Relaxed structures: ScAgGa

In ScAgGa, every Ag atom was replaced by Pd or Cd. Each began in the structure of ScAgGa, and the atoms and the lattice relaxed within its symmetry.

ScAgGa (P-6m2), relaxed in vdW-DF2 (VASP):
{"group": "P-6m2", "cell": {"a": 4.644, "c": 3.24}, "sites": [["Ag", "1d", "1/3", "2/3", 0.5], ["Ga", "1f", "2/3", "1/3", 0.5], ["Sc", "1a", 0, 0, 0]]}

ScAgGa (P-6m2), relaxed in BLYP (SIESTA):
{"group": "P-6m2", "cell": {"a": 4.604, "c": 3.225}, "sites": [["Ag", "1d", "1/3", "2/3", 0.5], ["Ga", "1f", "2/3", "1/3", 0.5], ["Sc", "1a", 0, 0, 0]]}

ScPdGa (P-6m2), relaxed in LDA (VASP):
{"group": "P-6m2", "cell": {"a": 4.314, "c": 3.046}, "sites": [["Ga", "1f", "2/3", "1/3", 0.5], ["Pd", "1d", "1/3", "2/3", 0.5], ["Sc", "1a", 0, 0, 0]]}

ScPdGa (P-6m2), relaxed in vdW-DF2 (VASP):
{"group": "P-6m2", "cell": {"a": 4.487, "c": 3.272}, "sites": [["Ga", "1f", "2/3", "1/3", 0.5], ["Pd", "1d", "1/3", "2/3", 0.5], ["Sc", "1a", 0, 0, 0]]}

ScPdGa (P-6m2), relaxed in HSE06 (our DFT code):
{"group": "P-6m2", "cell": {"a": 4.387, "c": 3.137}, "sites": [["Ga", "1f", "2/3", "1/3", 0.5], ["Pd", "1d", "1/3", "2/3", 0.5], ["Sc", "1a", 0, 0, 0]]}

ScPdGa (P-6m2), relaxed in BLYP (SIESTA):
{"group": "P-6m2", "cell": {"a": 4.448, "c": 3.256}, "sites": [["Ga", "1f", "2/3", "1/3", 0.5], ["Pd", "1d", "1/3", "2/3", 0.5], ["Sc", "1a", 0, 0, 0]]}

ScCdGa (P-6m2), unstable to distortion according to a learned potential, relaxed in vdW-DF2 (VASP):
{"group": "P-6m2", "cell": {"a": 4.756, "c": 3.307}, "sites": [["Cd", "1d", "1/3", "2/3", 0.5], ["Ga", "1f", "2/3", "1/3", 0.5], ["Sc", "1a", 0, 0, 0]]}

ScCdGa (P-6m2), unstable to distortion according to a learned potential, relaxed in HSE06 (our DFT code):
{"group": "P-6m2", "cell": {"a": 4.58, "c": 3.269}, "sites": [["Cd", "1d", "1/3", "2/3", 0.5], ["Ga", "1f", "2/3", "1/3", 0.5], ["Sc", "1a", 0, 0, 0]]}

ScCdGa (P-6m2), unstable to distortion according to a learned potential, relaxed in BLYP (SIESTA):
{"group": "P-6m2", "cell": {"a": 4.707, "c": 3.296}, "sites": [["Cd", "1d", "1/3", "2/3", 0.5], ["Ga", "1f", "2/3", "1/3", 0.5], ["Sc", "1a", 0, 0, 0]]}

ScCdGa (P-6m2), held on the lattice of ScAgGa, relaxed in vdW-DF2 (VASP):
{"group": "P-6m2", "cell": {"a": 4.644, "c": 3.24}, "sites": [["Cd", "1d", "1/3", "2/3", 0.5], ["Ga", "1f", "2/3", "1/3", 0.5], ["Sc", "1a", 0, 0, 0]]}

ScCdGa (P-6m2), held on the lattice of ScAgGa, relaxed in HSE06 (our DFT code):
{"group": "P-6m2", "cell": {"a": 4.479, "c": 3.22}, "sites": [["Cd", "1d", "1/3", "2/3", 0.5], ["Ga", "1f", "2/3", "1/3", 0.5], ["Sc", "1a", 0, 0, 0]]}

ScCdGa (P-6m2), held on the lattice of ScAgGa, relaxed in BLYP (SIESTA):
{"group": "P-6m2", "cell": {"a": 4.604, "c": 3.225}, "sites": [["Cd", "1d", "1/3", "2/3", 0.5], ["Ga", "1f", "2/3", "1/3", 0.5], ["Sc", "1a", 0, 0, 0]]}
